Relaxed structures: RbIrTe2

In RbIrTe2, one Ir atom in 7 was replaced by Co or Ru. All runs used one cell of 28 atoms, in which the atoms and the lattice relaxed.

RbIrTe2 (R-3m), relaxed in PBEsol (VASP):
{"group": "R-3m", "cell": {"a": 4.122, "c": 23.401}, "sites": [["Ir", "3b", 0, 0, 0.5], ["Rb", "3a", 0, 0, 0], ["Te", "6c", 0, 0, 0.2198]]}

RbIrTe2 (R-3m), relaxed in SOGGA (VASP):
{"group": "R-3m", "cell": {"a": 4.108, "c": 23.281}, "sites": [["Ir", "3b", 0, 0, 0.5], ["Rb", "3a", 0, 0, 0], ["Te", "6c", 0, 0, 0.2197]]}

Co substituting for Ir in RbIrTe2 (R-3m), 1 in 7, relaxed in r2SCAN (VASP):
{"group": "R-3", "cell": {"a": 10.881, "c": 24.002}, "sites": [["Co", "3a", 0, 0, 0], ["Ir", "18f", 0.049, 0.8093, 0.6668], ["Rb", "3b", 0, 0, 0.5], ["Rb", "18f", 0.0455, 0.8064, 0.1683], ["Te", "6c", 0, 0, 0.2801], ["Te", "18f", 0.0458, 0.814, 0.9469], ["Te", "18f", 0.0477, 0.8096, 0.3866]]}

Co substituting for Ir in RbIrTe2 (R-3m), 1 in 7, relaxed in PBEsol (VASP):
{"group": "R-3", "cell": {"a": 10.838, "c": 23.472}, "sites": [["Co", "3b", 0, 0, 0.5], ["Ir", "18f", 0.0493, 0.2401, 0.1668], ["Rb", "3a", 0, 0, 0], ["Rb", "18f", 0.0448, 0.2393, 0.6689], ["Te", "6c", 0, 0, 0.2198], ["Te", "18f", 0.0454, 0.2299, 0.4474], ["Te", "18f", 0.0476, 0.2382, 0.8864]]}

Co substituting for Ir in RbIrTe2 (R-3m), 1 in 7, relaxed in SOGGA (VASP):
{"group": "R-3", "cell": {"a": 10.799, "c": 23.362}, "sites": [["Co", "3a", 0, 0, 0], ["Ir", "18f", 0.0494, 0.8092, 0.6668], ["Rb", "3b", 0, 0, 0.5], ["Rb", "18f", 0.0446, 0.8052, 0.169], ["Te", "6c", 0, 0, 0.2803], ["Te", "18f", 0.0452, 0.8157, 0.9475], ["Te", "18f", 0.0476, 0.8095, 0.3863]]}

Ru substituting for Ir in RbIrTe2 (R-3m), 1 in 7, spin-polarized, relaxed in r2SCAN (VASP):
{"group": "R-3", "cell": {"a": 10.955, "c": 23.879}, "sites": [["Ir", "18f", 0.047, 0.8099, 0.6668], ["Rb", "3b", 0, 0, 0.5], ["Rb", "18f", 0.0481, 0.8103, 0.1663], ["Ru", "3a", 0, 0, 0], ["Te", "6c", 0, 0, 0.2797], ["Te", "18f", 0.0473, 0.8093, 0.3867], ["Te", "18f", 0.0479, 0.8085, 0.9465]]}

Ru substituting for Ir in RbIrTe2 (R-3m), 1 in 7, spin-polarized, relaxed in PBEsol (VASP) (doubtful):
{"group": "R-3", "cell": {"a": 10.909, "c": 23.308}, "sites": [["Ir", "18f", 0.0471, 0.2373, 0.1668], ["Rb", "3a", 0, 0, 0], ["Rb", "18f", 0.0473, 0.2374, 0.6664], ["Ru", "3b", 0, 0, 0.5], ["Te", "6c", 0, 0, 0.2203], ["Te", "18f", 0.047, 0.238, 0.8865], ["Te", "18f", 0.0474, 0.2375, 0.4468]]}

Ru substituting for Ir in RbIrTe2 (R-3m), 1 in 7, spin-polarized, relaxed in SOGGA (VASP) (doubtful):
{"group": "R-3", "cell": {"a": 10.872, "c": 23.179}, "sites": [["Ir", "18f", 0.047, 0.8098, 0.6667], ["Rb", "3b", 0, 0, 0.5], ["Rb", "18f", 0.0473, 0.81, 0.1664], ["Ru", "3a", 0, 0, 0], ["Te", "6c", 0, 0, 0.2798], ["Te", "18f", 0.047, 0.8089, 0.3864], ["Te", "18f", 0.0474, 0.81, 0.9469]]}
